Relaxed structures: TaWO5

In TaWO5, every O atom was replaced by S or Se. Each began in the structure of TaWO5, and the atoms and the lattice relaxed within its symmetry.

TaWO5 (C2/c), unstable to distortion according to a learned potential, relaxed in GAM (VASP) (doubtful: it relaxed to a cell whose proportions differ from the given one's by over 8%):
{"group": "C2/c", "cell": {"a": 8.533, "b": 6.179, "c": 7.418, "beta": 116.09}, "sites": [["O", "4e", 0, 0.1283, 0.25], ["O", "8f", 0.0161, 0.3071, 0.9432], ["O", "8f", 0.2467, 0.0305, 0.6328], ["Ta", "4e", 0, 0.4793, 0.25], ["W", "4a", 0, 0, 0]]}

TaWS5 (C2/c), unstable to distortion according to a learned potential, relaxed in PBEsol (VASP):
{"group": "C2/c", "cell": {"a": 10.049, "b": 7.362, "c": 8.63, "beta": 112.82}, "sites": [["S", "4e", 0, 0.11, 0.25], ["S", "8f", 0.0286, 0.3162, 0.9745], ["S", "8f", 0.2497, 0.453, 0.3672], ["Ta", "4e", 0, 0.4439, 0.25], ["W", "4a", 0, 0, 0]]}

TaWS5 (C2/c), unstable to distortion according to a learned potential, relaxed in GAM (VASP):
{"group": "C2/c", "cell": {"a": 10.206, "b": 7.428, "c": 8.79, "beta": 113.95}, "sites": [["S", "4e", 0, 0.1067, 0.25], ["S", "8f", 0.0217, 0.311, 0.9725], ["S", "8f", 0.2454, 0.4607, 0.3663], ["Ta", "4e", 0, 0.4424, 0.25], ["W", "4a", 0, 0, 0]]}

TaWSe5 (C2/c), unstable to distortion according to a learned potential, relaxed in PBEsol (VASP):
{"group": "C2/c", "cell": {"a": 10.503, "b": 7.756, "c": 9.066, "beta": 112.23}, "sites": [["Se", "4e", 0, 0.1101, 0.25], ["Se", "8f", 0.0336, 0.3168, 0.9766], ["Se", "8f", 0.25, 0.4466, 0.3684], ["Ta", "4e", 0, 0.4438, 0.25], ["W", "4a", 0, 0, 0]]}

TaWSe5 (C2/c), unstable to distortion according to a learned potential, relaxed in GAM (VASP):
{"group": "C2/c", "cell": {"a": 10.758, "b": 7.898, "c": 9.305, "beta": 113.3}, "sites": [["Se", "4e", 0, 0.1075, 0.25], ["Se", "8f", 0.0265, 0.3123, 0.9768], ["Se", "8f", 0.2457, 0.4558, 0.3667], ["Ta", "4e", 0, 0.4421, 0.25], ["W", "4a", 0, 0, 0]]}
